Relaxed structures: Sc3Ag3Te2Se4

Shear strain was applied to Sc3Ag3Te2Se4 between [001] and [010]. The strain is the decrease of the right angle between them, in hundredths of a radian. Indices refer to the conventional cell of the ordered crystal (C2/m). Only the atoms relaxed in the strained cells.

Sc3Ag3Te2Se4 (C2/m), relaxed in HSE06 (VASP):
{"group": "C2/m", "cell": {"a": 6.914, "b": 11.99, "c": 6.795, "beta": 90.08}, "sites": [["Ag", "2b", 0, 0.5, 0], ["Ag", "4g", 0, 0.1877, 0], ["Sc", "2d", 0, 0.5, 0.5], ["Sc", "4h", 0, 0.177, 0.5], ["Se", "8j", 0.1687, 0.3348, 0.7198], ["Te", "4i", 0.1627, 0, 0.7556]]}

Sc3Ag3Te2Se4 (C2/m), +1.12% shear strain between [001] and [010], relaxed in HSE06 (VASP):
{"group": "P-1", "cell": {"a": 6.795, "b": 6.914, "c": 6.92, "alpha": 119.97, "beta": 90.52, "gamma": 90.06}, "sites": [["Ag", "1b", 0, 0, 0.5], ["Ag", "2i", 0.0004, 0.3124, 0.1244], ["Sc", "1f", 0.5, 0, 0.5], ["Sc", "2i", 0.4999, 0.6773, 0.8539], ["Se", "2i", 0.2801, 0.9955, 0.8283], ["Se", "2i", 0.2803, 0.6652, 0.1675], ["Te", "2i", 0.2444, 0.3363, 0.4978]]}

Sc3Ag3Te2Se4 (C2/m), +1.12% shear strain between [001] and [010], relaxed in PBEsol (VASP):
{"group": "P-1", "cell": {"a": 6.578, "b": 6.849, "c": 6.849, "alpha": 60.03, "beta": 89.43, "gamma": 89.46}, "sites": [["Ag", "1a", 0, 0, 0], ["Ag", "2i", 0.0004, 0.6864, 0.6865], ["Sc", "1d", 0.5, 0, 0], ["Sc", "2i", 0.4999, 0.3229, 0.3224], ["Se", "2i", 0.2707, 0.6672, 0.0048], ["Se", "2i", 0.271, 0.9972, 0.3345], ["Te", "2i", 0.2387, 0.3391, 0.6626]]}

Sc3Ag3Te2Se4 (C2/m), +1.12% shear strain between [001] and [010], relaxed in r2SCAN (VASP):
{"group": "P-1", "cell": {"a": 6.755, "b": 6.931, "c": 6.932, "alpha": 119.99, "beta": 90.48, "gamma": 90.15}, "sites": [["Ag", "1b", 0, 0, 0.5], ["Ag", "2i", 0.0005, 0.3119, 0.1242], ["Sc", "1f", 0.5, 0, 0.5], ["Sc", "2i", 0.4999, 0.6772, 0.854], ["Se", "2i", 0.2774, 0.9954, 0.8286], ["Se", "2i", 0.2774, 0.6649, 0.1673], ["Te", "2i", 0.2423, 0.3357, 0.4979]]}

Sc3Ag3Te2Se4 (C2/m), +2.25% shear strain between [001] and [010], relaxed in HSE06 (VASP):
{"group": "P-1", "cell": {"a": 6.795, "b": 6.914, "c": 6.92, "alpha": 119.97, "beta": 91.09, "gamma": 90.06}, "sites": [["Ag", "1b", 0, 0, 0.5], ["Ag", "2i", 0.0009, 0.3124, 0.1242], ["Sc", "1f", 0.5, 0, 0.5], ["Sc", "2i", 0.4998, 0.6775, 0.8539], ["Se", "2i", 0.2802, 0.9944, 0.8262], ["Se", "2i", 0.2804, 0.6642, 0.1654], ["Te", "2i", 0.2445, 0.3352, 0.4956]]}

Sc3Ag3Te2Se4 (C2/m), +2.25% shear strain between [001] and [010], relaxed in PBEsol (VASP):
{"group": "P-1", "cell": {"a": 6.578, "b": 6.849, "c": 6.849, "alpha": 60.03, "beta": 88.87, "gamma": 88.9}, "sites": [["Ag", "1a", 0, 0, 0], ["Ag", "2i", 0.0009, 0.6864, 0.6868], ["Sc", "1d", 0.5, 0, 0], ["Sc", "2i", 0.4998, 0.3232, 0.3222], ["Se", "2i", 0.2707, 0.668, 0.0058], ["Se", "2i", 0.2712, 0.9981, 0.3355], ["Te", "2i", 0.2388, 0.34, 0.6635]]}

Sc3Ag3Te2Se4 (C2/m), +2.25% shear strain between [001] and [010], relaxed in r2SCAN (VASP):
{"group": "P-1", "cell": {"a": 6.755, "b": 6.931, "c": 6.932, "alpha": 119.99, "beta": 91.04, "gamma": 90.15}, "sites": [["Ag", "1b", 0, 0, 0.5], ["Ag", "2i", 0.001, 0.3117, 0.1239], ["Sc", "1f", 0.5, 0, 0.5], ["Sc", "2i", 0.4997, 0.6774, 0.854], ["Se", "2i", 0.2775, 0.9943, 0.8264], ["Se", "2i", 0.2775, 0.6639, 0.1652], ["Te", "2i", 0.2424, 0.3347, 0.4957]]}

Sc3Ag3Te2Se4 (C2/m), +3.38% shear strain between [001] and [010], relaxed in HSE06 (VASP):
{"group": "P-1", "cell": {"a": 6.796, "b": 6.914, "c": 6.921, "alpha": 119.97, "beta": 91.65, "gamma": 90.06}, "sites": [["Ag", "1b", 0, 0, 0.5], ["Ag", "2i", 0.0014, 0.3123, 0.1236], ["Sc", "1f", 0.5, 0, 0.5], ["Sc", "2i", 0.4997, 0.6778, 0.8539], ["Se", "2i", 0.2802, 0.9932, 0.824], ["Se", "2i", 0.2806, 0.6632, 0.1633], ["Te", "2i", 0.2445, 0.3341, 0.4934]]}

Sc3Ag3Te2Se4 (C2/m), +3.38% shear strain between [001] and [010], relaxed in PBEsol (VASP):
{"group": "P-1", "cell": {"a": 6.579, "b": 6.849, "c": 6.849, "alpha": 60.03, "beta": 88.31, "gamma": 88.34}, "sites": [["Ag", "1a", 0, 0, 0], ["Ag", "2i", 0.0014, 0.6865, 0.6871], ["Sc", "1d", 0.5, 0, 0], ["Sc", "2i", 0.4997, 0.3235, 0.3219], ["Se", "2i", 0.2707, 0.6689, 0.007], ["Se", "2i", 0.2715, 0.999, 0.3364], ["Te", "2i", 0.2388, 0.3408, 0.6645]]}

Sc3Ag3Te2Se4 (C2/m), +3.38% shear strain between [001] and [010], relaxed in r2SCAN (VASP):
{"group": "P-1", "cell": {"a": 6.755, "b": 6.931, "c": 6.933, "alpha": 119.99, "beta": 91.6, "gamma": 90.15}, "sites": [["Ag", "1b", 0, 0, 0.5], ["Ag", "2i", 0.0014, 0.3112, 0.1234], ["Sc", "1f", 0.5, 0, 0.5], ["Sc", "2i", 0.4996, 0.6777, 0.854], ["Se", "2i", 0.2776, 0.9931, 0.8243], ["Se", "2i", 0.2776, 0.6629, 0.1632], ["Te", "2i", 0.2425, 0.3336, 0.4936]]}
